Relaxed structures: InGaAl3P5

Films of InGaAl3P5 with (11-20) faces were cut to different thicknesses. Each has the bulk's composition, and bare surfaces. Indices refer to the conventional cell of the ordered crystal (R3m). The in-plane lattice was held at the bulk's, and all atoms relaxed.

The (11-20) surface of InGaAl3P5 (R3m), 3.9 Å film, relaxed in r2SCAN (VASP):
20
Lattice="16.2283 0.0012 0 -0.9492 6.7294 0 0 0 14.9592" pbc="T T F"
P 14.965 1.125 6.122
P 1.865 3.967 6.35
P 8.461 2.485 6.391
P 11.297 5.144 6.378
P 4.678 6.569 6.38
Al 12.978 0.485 7.141
Al 6.404 1.846 7.241
In -0.393 3.225 7.177
Al 9.239 4.502 7.225
Ga 2.607 5.985 7.229
Al 9.714 1.138 7.734
Ga 3.082 2.621 7.731
Al 5.929 5.211 7.718
Al 12.503 3.849 7.818
In -0.868 6.59 7.782
P 2.34 0.603 8.61
P 11.771 1.779 8.581
P 5.153 3.204 8.58
P 7.986 5.85 8.568
P 14.49 4.49 8.837

The (11-20) surface of InGaAl3P5 (R3m), 3.9 Å film, relaxed in PBEsol (VASP):
20
Lattice="16.1974 0 0 -0.9479 6.7203 0 0 0 14.9592" pbc="T T F"
P 14.928 1.147 6.121
P 1.864 3.95 6.34
P 11.26 5.162 6.343
P 8.44 2.486 6.355
P 4.669 6.542 6.35
Al 12.951 0.494 7.175
In -0.385 3.228 7.203
Al 9.221 4.494 7.245
Ga 2.611 5.958 7.239
Al 6.4 1.821 7.255
Al 9.695 1.133 7.714
Ga 3.085 2.598 7.72
Al 5.926 5.181 7.704
Al 12.477 3.854 7.784
In -0.859 6.588 7.756
P 2.338 0.589 8.62
P 11.734 1.801 8.616
P 5.143 3.182 8.609
P 7.966 5.846 8.604
P 14.454 4.507 8.838

The (11-20) surface of InGaAl3P5 (R3m), 5.9 Å film, relaxed in r2SCAN (VASP):
30
Lattice="16.2283 0.0012 0 -0.9492 6.7294 0 0 0 16.9184" pbc="T T F"
P 15.109 0.923 6.125
P 2.081 3.762 6.33
P 8.596 2.358 6.377
P 11.382 5.035 6.366
P 4.826 6.437 6.373
In -0.362 3.238 6.68
Al 12.948 0.494 6.842
Al 6.395 1.881 6.902
Al 9.193 4.537 6.892
Ga 2.625 5.947 6.892
In 16.013 0.176 8.459
P 2.352 0.522 8.459
Al 9.411 1.479 8.459
P 11.792 1.785 8.459
Ga 2.812 2.886 8.459
P 5.193 3.19 8.459
Al 12.169 4.166 8.459
P 14.523 4.446 8.459
Al 5.63 5.555 8.459
P 8 5.847 8.459
Al 6.395 1.881 10.017
Al 9.193 4.537 10.027
Ga 2.625 5.947 10.027
Al 12.948 0.494 10.076
In -0.362 3.238 10.238
P 8.596 2.358 10.541
P 4.826 6.437 10.545
P 2.081 3.762 10.589
P 11.382 5.035 10.552
P 15.109 0.923 10.793

The (11-20) surface of InGaAl3P5 (R3m), 5.9 Å film, relaxed in PBEsol (VASP):
30
Lattice="16.1974 0 0 -0.9479 6.7203 0 0 0 16.9184" pbc="T T F"
P 15.1 0.908 6.12
P 2.081 3.758 6.324
P 11.374 5.015 6.345
P 8.591 2.341 6.355
P 4.81 6.42 6.354
In -0.352 3.22 6.702
Al 12.933 0.487 6.862
Al 6.385 1.873 6.919
Al 9.18 4.524 6.909
Ga 2.609 5.946 6.907
In 15.974 0.181 8.459
P 2.335 0.54 8.459
Al 9.379 1.492 8.459
P 11.763 1.793 8.459
Ga 2.795 2.905 8.459
P 5.171 3.198 8.459
Al 12.131 4.176 8.459
P 14.494 4.44 8.459
Al 5.596 5.567 8.459
P 7.971 5.85 8.459
Al 6.385 1.873 10
Al 9.18 4.524 10.009
Ga 2.609 5.946 10.011
Al 12.933 0.487 10.056
In -0.352 3.22 10.216
P 8.591 2.341 10.564
P 2.081 3.758 10.595
P 11.374 5.015 10.574
P 4.81 6.42 10.565
P 15.1 0.908 10.798

The (11-20) surface of InGaAl3P5 (R3m), 7.8 Å film, relaxed in r2SCAN (VASP):
40
Lattice="16.2283 0.0012 0 -0.9492 6.7294 0 0 0 18.8776" pbc="T T F"
P 15.087 0.935 6.028
P 2.095 3.759 6.339
P 8.583 2.362 6.385
P 11.384 5.029 6.373
P 4.846 6.429 6.379
In -0.328 3.181 6.76
Al 12.987 0.463 6.914
Al 6.423 1.84 7.024
Al 9.23 4.498 7.009
Ga 2.678 5.912 6.994
In 16.105 0.104 8.227
Al 9.459 1.422 8.357
Ga 2.859 2.823 8.377
Al 12.235 4.104 8.363
Al 5.685 5.492 8.371
P 2.401 0.478 8.49
P 11.819 1.744 8.49
P 5.217 3.151 8.523
P 14.572 4.408 8.488
P 8.042 5.808 8.522
P 15.046 1.043 10.389
P 8.517 2.443 10.356
P 1.926 3.843 10.388
P 11.345 5.109 10.387
P 4.743 6.516 10.355
Al 12.71 0.739 10.515
Al 6.16 2.128 10.506
Al 8.984 4.787 10.52
Ga 2.384 6.188 10.5
In 15.63 3.469 10.651
Al 9.704 1.133 11.869
Ga 3.153 2.547 11.884
Al 5.948 5.205 11.854
Al 12.512 3.828 11.964
In -0.802 6.546 12.117
P 2.57 0.394 12.538
P 11.859 1.664 12.504
P 5.32 3.064 12.498
P 8.108 5.726 12.493
P 14.613 4.299 12.85

The (11-20) surface of InGaAl3P5 (R3m), 7.8 Å film, relaxed in PBEsol (VASP):
40
Lattice="16.1974 0 0 -0.9479 6.7203 0 0 0 18.8776" pbc="T T F"
P 15.072 0.928 6.022
P 2.092 3.752 6.336
P 11.374 5.014 6.349
P 8.572 2.35 6.36
P 4.834 6.413 6.357
In -0.321 3.165 6.796
Al 12.978 0.453 6.947
Al 9.223 4.48 7.042
Ga 2.674 5.899 7.02
Al 6.418 1.826 7.06
In 16.075 0.103 8.221
Al 9.433 1.429 8.351
Ga 2.838 2.828 8.381
Al 12.206 4.108 8.358
Al 5.662 5.493 8.367
P 2.389 0.485 8.497
P 11.792 1.751 8.502
P 5.192 3.154 8.535
P 14.545 4.404 8.505
P 8.019 5.808 8.535
P 8.493 2.448 10.343
P 4.718 6.514 10.342
P 15.019 1.044 10.373
P 1.915 3.845 10.38
P 11.319 5.111 10.375
Al 12.68 0.748 10.519
Al 6.136 2.133 10.511
Al 8.959 4.79 10.526
Ga 2.364 6.188 10.496
In 15.601 3.463 10.657
Al 9.697 1.12 11.836
Al 5.944 5.186 11.818
Ga 3.148 2.539 11.858
Al 12.504 3.813 11.93
In -0.795 6.525 12.082
P 2.566 0.392 12.541
P 11.848 1.654 12.529
P 5.308 3.053 12.52
P 8.098 5.71 12.518
P 14.598 4.288 12.856
